Computed properties of CrHfTaC3 (Imm2)

This crystal was derived from CrZrTaC3 (Imm2; itself made from TaC by substitution) by replacing Zr by Hf.

How was it computed?
Structure relaxed by r2SCAN in the program VASP. Relaxed separately: PBEsol (VASP) and the machine-learned potential SevenNet-0.

Computing times, on virtual CPUs of a shared Intel Xeon server
Method | k-points | One run
r2SCAN (VASP) | 12×12×12 | not given
r2SCAN (GPAW) | 12×12×12 | 10 min on 8 CPUs
PBEsol (VASP) | 12×12×12 | not given
mBEEF (VASP) | 12×12×12 | not given
SevenNet-0 | n/a | under 1 s on 1 CPU
PBEsol+DMFT (w2dynamics) | 12×12×12 | not given
One run is the wall time to compute the 6-atom cell from scratch, at fixed geometry with those k-points, plus any analysis of its bands, orbitals and charges, which differs between methods. DMFT's k-points and times are for primitive cells, which can have fewer atoms, and one run covers its bands and all the iterations of its loop.

r2SCAN tends to overstate a metal's moments. The formation energy's elemental references include diamond-cubic C. The density of states is a broadened average over interpolated bands, and can be 20% or more from the value at the Fermi level itself. Bulk CrHfTaC3 was computed with parallel spins. At its relaxed geometry under PBEsol, the lower of two antiparallel starts ends within 15 meV per magnetic atom, so the true order is left open. That test may not hold for r2SCAN, which finds much larger moments.

Where are the atoms?
The crystal is orthorhombic (Imm2). Its primitive cell in POSCAR format:
CrHfTaC3
1.0
-3.1695 0 0
0 4.479 0
1.5847 -2.2395 -4.6762
C Cr Hf Ta
3 1 1 1
Direct
0.3332 0.8332 0.6663
0.0056 0.5056 0.0111
0.6601 0.1601 0.3202
0.9994 0.9994 0.9987
0.3346 0.3346 0.6693
0.6672 0.6672 0.3343

What does the calculation predict?
Property | r2SCAN | PBEsol | SevenNet-0
Formation energy (eV/atom) | −0.594 | −0.453 | −0.449
Spin moment per atom (μB) | 0.42 | 0.32 | n/a
Volume per atom (Å³) | 11.06 | 10.68 | 11.00
Bulk modulus (GPa) | n/a | n/a | 263
Density of states at E_F (states/eV per atom) | 0.25 | 0.47 | n/a

It has no band gap in r2SCAN, and the states at the Fermi level are mainly Cr d and C p. RPA@PBEsol in the program VASP has no result, as its orbitals don't keep the cell's spin state. Dynamical mean-field theory (PBEsol+DMFT in w2dynamics; U = 4.5 eV and J = 0.7 eV on Cr d) describes the paramagnet at 600 K. Such results depend on U and J. The paramagnet is a bad metal, in which d electrons of Cr scatter too strongly to form quasiparticles, so it has no mass enhancement. It has unscreened d moments of up to 2.0 μB.

What is known of its stability?
At 0 K, SevenNet-0 finds no imaginary vibration in a supercell of 48 atoms.